Relaxed structures: Si5CGe4

Films of Si5CGe4 with (010) faces were cut to different thicknesses. Each has the bulk's composition, and bare surfaces. Indices refer to the conventional cell of the ordered crystal (Cm). The in-plane lattice was held at the bulk's, and all atoms relaxed.

The (010) surface of Si5CGe4 (Cm), 3.7 Å film, relaxed in PBEsol:
20
Lattice="18.9375 0.0017 0 -0.0117 5.3028 0 0 0 14.8672" pbc="T T F"
Ge 11.319 3.723 5.937
Si 7.362 3.793 6.098
Si 0.126 3.718 6.239
Si 15.272 3.729 6.181
Si 13.282 2.808 7.019
Ge 9.288 2.847 7.137
C 3.768 3.793 7.226
Ge 5.473 2.944 7.344
Si 17.178 2.862 7.29
Ge 11.553 0.288 7.426
Ge 2.077 2.938 7.441
Ge 14.949 0.293 7.523
Si 7.715 0.21 7.578
C 13.243 1.143 7.642
Ge 18.762 0.196 7.73
Si 3.818 0.156 7.848
Si 9.601 1.067 8.628
Si 5.808 1.077 8.685
Si 16.837 1.142 8.77
Ge 1.856 1.071 8.931

The (010) surface of Si5CGe4 (Cm), 5.6 Å film, relaxed in PBEsol:
30
Lattice="18.9375 0.0017 0 -0.0117 5.3028 0 0 0 16.7312" pbc="T T F"
Si 0.37 4.058 5.499
Ge 11.39 4.023 6.09
Si 7.475 4.076 6.058
Ge 2.159 2.81 6.547
Si 17.445 3.116 6.636
Ge 5.502 2.914 6.785
C 3.793 3.778 6.823
Ge 9.36 2.827 6.991
Si 13.122 2.677 7.133
Si 15.254 3.767 7.165
Ge 0.221 4.563 7.921
Si 5.627 1.032 8.347
Ge 1.872 1.101 8.289
Si 3.74 4.852 8.335
Ge 15.032 0.496 8.429
Si 9.43 0.869 8.371
C 13.178 1.281 8.441
Si 7.43 4.786 8.368
Ge 11.758 5.082 8.416
Si 16.776 2.153 8.65
Si 13.097 2.714 9.707
Ge 9.293 2.826 9.771
C 3.71 3.743 9.822
Si 15.242 3.775 9.831
Ge 5.421 2.894 9.896
Ge 1.996 2.916 10.047
Si 18.892 4.24 10.296
Ge 11.311 4.012 10.724
Si 7.378 4.063 10.67
Si 17.111 2.729 10.914

The (010) surface of Si5CGe4 (Cm), 7.5 Å film, relaxed in PBEsol:
40
Lattice="18.9375 0.0017 0 -0.0117 5.3028 0 0 0 18.5953" pbc="T T F"
Si 7.22 3.816 5.941
Si 0.13 4.365 5.91
Ge 11.539 4.155 6
Ge 1.963 2.947 6.687
Ge 9.359 3.021 6.676
C 3.709 3.567 6.948
Si 17.346 3.196 7.026
Ge 5.449 2.777 7.338
Si 13.035 2.848 7.378
Si 15.181 3.756 7.802
Si 7.84 4.992 7.902
Ge 1.894 1.103 8.214
Si 9.585 1.184 8.19
Si 3.687 4.841 8.249
Ge 18.751 4.992 8.336
Ge 11.655 5.278 8.335
Si 5.759 0.674 8.42
Si 17.174 1.451 8.536
C 13.052 1.416 8.566
Ge 14.909 0.635 8.669
Ge 5.435 3.286 9.923
C 3.577 4.067 10.03
Si 7.7 4.102 10.061
Si 15.222 3.328 10.173
Si 13.163 2.191 10.346
Ge 9.288 2.34 10.26
Ge 2.192 2.626 10.261
Si 0.11 3.834 10.406
Ge 11.357 3.755 10.382
Si 17.313 2.343 10.694
Si 5.719 1.104 10.791
Si 3.573 0.197 11.217
Ge 14.924 0.126 11.26
Si 7.883 0.544 11.57
C 13.185 0.917 11.648
Ge 11.438 0.297 11.908
Ge 18.835 0.37 11.921
Ge 2.077 1.503 12.596
Si 16.696 1.166 12.655
Si 9.605 1.715 12.686
